Relaxed structures: Sr4PbO5

One point defect at a time was put into Sr4PbO5: O vacancy (5-fold site); Pb vacancy; Sr-on-Pb antisite. The perfect cell has 40 atoms. Its lattice was held, and the atoms relaxed.

Sr4PbO5 (I4), relaxed in PBEsol:
{"group": "I4", "cell": {"a": 8.1, "c": 5.166}, "sites": [["O", "2a", 0, 0, 0.9414], ["O", "8c", 0.1038, 0.6913, 0.5046], ["Pb", "2a", 0, 0, 0.5056], ["Sr", "8c", 0.1027, 0.7, 0.0005]]}

A neutral O vacancy (5-fold site) in Sr4PbO5 (I4), 40-atom cell, relaxed in HSE06:
{"group": "I4", "cell": {"a": 11.511, "c": 10.442}, "sites": [["O", "2a", 0, 0, 0.9368], ["O", "4b", 0, 0.5, 0.2132], ["O", "8c", 0.1016, 0.7068, 0.0046], ["O", "8c", 0.1019, 0.7065, 0.5037], ["O", "8c", 0.1023, 0.2047, 0.751], ["O", "8c", 0.1045, 0.2106, 0.2567], ["Pb", "2a", 0, 0, 0.2653], ["Pb", "2a", 0, 0, 0.7361], ["Pb", "4b", 0, 0.5, 0.0044], ["Sr", "8c", 0.0957, 0.197, 0.0027], ["Sr", "8c", 0.0975, 0.7025, 0.7494], ["Sr", "8c", 0.0984, 0.7035, 0.2537], ["Sr", "8c", 0.1038, 0.2097, 0.5009]]}

A neutral O vacancy (5-fold site) in Sr4PbO5 (I4), 40-atom cell, relaxed in PBEsol:
{"group": "I4", "cell": {"a": 11.455, "c": 10.333}, "sites": [["O", "2a", 0, 0, 0.9403], ["O", "4b", 0, 0.5, 0.2209], ["O", "8c", 0.1022, 0.7069, 0.0034], ["O", "8c", 0.1022, 0.707, 0.5029], ["O", "8c", 0.1027, 0.2055, 0.7505], ["O", "8c", 0.1046, 0.2107, 0.2555], ["Pb", "2a", 0, 0, 0.2643], ["Pb", "2a", 0, 0, 0.7344], ["Pb", "4b", 0, 0.5, 0.0042], ["Sr", "8c", 0.0956, 0.197, 0.0024], ["Sr", "8c", 0.0974, 0.7023, 0.7496], ["Sr", "8c", 0.0983, 0.7033, 0.2535], ["Sr", "8c", 0.1033, 0.2092, 0.5009]]}

A neutral O vacancy (5-fold site) in Sr4PbO5 (I4), 40-atom cell, relaxed in r2SCAN:
{"group": "I4", "cell": {"a": 11.526, "c": 10.436}, "sites": [["O", "2a", 0, 0, 0.937], ["O", "4b", 0, 0.5, 0.2144], ["O", "8c", 0.1018, 0.7069, 0.0043], ["O", "8c", 0.1023, 0.7069, 0.5035], ["O", "8c", 0.1026, 0.2051, 0.7509], ["O", "8c", 0.1047, 0.2109, 0.2563], ["Pb", "2a", 0, 0, 0.2652], ["Pb", "2a", 0, 0, 0.7349], ["Pb", "4b", 0, 0.5, 0.0038], ["Sr", "8c", 0.0957, 0.1968, 0.0029], ["Sr", "8c", 0.0973, 0.7024, 0.7498], ["Sr", "8c", 0.0983, 0.7033, 0.2537], ["Sr", "8c", 0.1034, 0.2094, 0.5011]]}

A neutral Pb vacancy in Sr4PbO5 (I4), 40-atom cell, relaxed in HSE06:
{"group": "I4", "cell": {"a": 11.511, "c": 10.442}, "sites": [["O", "2a", 0, 0, 0.5462], ["O", "2a", 0, 0, 0.9543], ["O", "4b", 0, 0.5, 0.2116], ["O", "8c", 0.0925, 0.1803, 0.7503], ["O", "8c", 0.1024, 0.706, 0.0056], ["O", "8c", 0.1026, 0.7059, 0.4966], ["O", "8c", 0.1092, 0.2173, 0.2506], ["Pb", "2a", 0, 0, 0.7502], ["Pb", "4b", 0, 0.5, 0.0021], ["Sr", "8c", 0.0933, 0.7105, 0.249], ["Sr", "8c", 0.0947, 0.7023, 0.7488], ["Sr", "8c", 0.0992, 0.2001, 0.4951], ["Sr", "8c", 0.0992, 0.2, 0.0048]]}

A neutral Pb vacancy in Sr4PbO5 (I4), 40-atom cell, relaxed in PBEsol:
{"group": "I4", "cell": {"a": 11.455, "c": 10.333}, "sites": [["O", "2a", 0, 0, 0.5415], ["O", "2a", 0, 0, 0.9581], ["O", "4b", 0, 0.5, 0.2195], ["O", "8c", 0.0942, 0.1833, 0.7498], ["O", "8c", 0.1029, 0.7062, 0.0043], ["O", "8c", 0.1031, 0.7061, 0.4964], ["O", "8c", 0.1084, 0.2176, 0.25], ["Pb", "2a", 0, 0, 0.7498], ["Pb", "4b", 0, 0.5, 0.0016], ["Sr", "8c", 0.0946, 0.7017, 0.7489], ["Sr", "8c", 0.0948, 0.7089, 0.2489], ["Sr", "8c", 0.0989, 0.2002, 0.4939], ["Sr", "8c", 0.0989, 0.2002, 0.0054]]}

A neutral Pb vacancy in Sr4PbO5 (I4), 40-atom cell, relaxed in r2SCAN:
{"group": "I4", "cell": {"a": 11.526, "c": 10.436}, "sites": [["O", "2a", 0, 0, 0.5444], ["O", "2a", 0, 0, 0.9561], ["O", "4b", 0, 0.5, 0.2129], ["O", "8c", 0.0936, 0.1822, 0.7502], ["O", "8c", 0.1028, 0.7061, 0.0049], ["O", "8c", 0.103, 0.7059, 0.4969], ["O", "8c", 0.1086, 0.2173, 0.2505], ["Pb", "2a", 0, 0, 0.7502], ["Pb", "4b", 0, 0.5, 0.0012], ["Sr", "8c", 0.0945, 0.7018, 0.749], ["Sr", "8c", 0.0948, 0.7093, 0.2491], ["Sr", "8c", 0.0989, 0.2001, 0.4944], ["Sr", "8c", 0.0989, 0.2001, 0.0056]]}

A neutral Sr-on-Pb antisite in Sr4PbO5 (I4), 40-atom cell, relaxed in HSE06:
{"group": "I4", "cell": {"a": 11.511, "c": 10.442}, "sites": [["O", "2a", 0, 0, 0.0038], ["O", "2a", 0, 0, 0.4954], ["O", "4b", 0, 0.5, 0.2116], ["O", "8c", 0.0998, 0.2012, 0.2505], ["O", "8c", 0.1012, 0.2044, 0.7507], ["O", "8c", 0.1024, 0.705, 0.502], ["O", "8c", 0.1024, 0.705, 0.001], ["Pb", "2a", 0, 0, 0.7509], ["Pb", "4b", 0, 0.5, 0.0013], ["Sr", "2a", 0, 0, 0.2502], ["Sr", "8c", 0.0984, 0.2011, 0.5008], ["Sr", "8c", 0.0985, 0.2014, 0.9994], ["Sr", "8c", 0.099, 0.7007, 0.2488], ["Sr", "8c", 0.1004, 0.7005, 0.7489]]}

A neutral Sr-on-Pb antisite in Sr4PbO5 (I4), 40-atom cell, relaxed in PBEsol:
{"group": "I4", "cell": {"a": 11.455, "c": 10.333}, "sites": [["O", "2a", 0, 0, 0.0049], ["O", "2a", 0, 0, 0.4946], ["O", "4b", 0, 0.5, 0.2197], ["O", "8c", 0.0998, 0.2012, 0.25], ["O", "8c", 0.1016, 0.2053, 0.7501], ["O", "8c", 0.1027, 0.7056, 0.5012], ["O", "8c", 0.1027, 0.7056, 0], ["Pb", "2a", 0, 0, 0.7499], ["Pb", "4b", 0, 0.5, 0.0011], ["Sr", "2a", 0, 0, 0.2498], ["Sr", "8c", 0.0983, 0.2013, 0.5005], ["Sr", "8c", 0.0983, 0.2013, 0.9989], ["Sr", "8c", 0.0988, 0.7006, 0.2489], ["Sr", "8c", 0.1003, 0.7004, 0.7489]]}

A neutral Sr-on-Pb antisite in Sr4PbO5 (I4), 40-atom cell, relaxed in r2SCAN:
{"group": "I4", "cell": {"a": 11.526, "c": 10.436}, "sites": [["O", "2a", 0, 0, 0.0049], ["O", "2a", 0, 0, 0.4953], ["O", "4b", 0, 0.5, 0.2128], ["O", "8c", 0.0999, 0.2012, 0.2505], ["O", "8c", 0.1015, 0.205, 0.7506], ["O", "8c", 0.1026, 0.7054, 0.5017], ["O", "8c", 0.1027, 0.7054, 0.0006], ["Pb", "2a", 0, 0, 0.7505], ["Pb", "4b", 0, 0.5, 0.0005], ["Sr", "2a", 0, 0, 0.2503], ["Sr", "8c", 0.0984, 0.2013, 0.5009], ["Sr", "8c", 0.0984, 0.2013, 0.9994], ["Sr", "8c", 0.0988, 0.7005, 0.249], ["Sr", "8c", 0.1003, 0.7004, 0.7491]]}
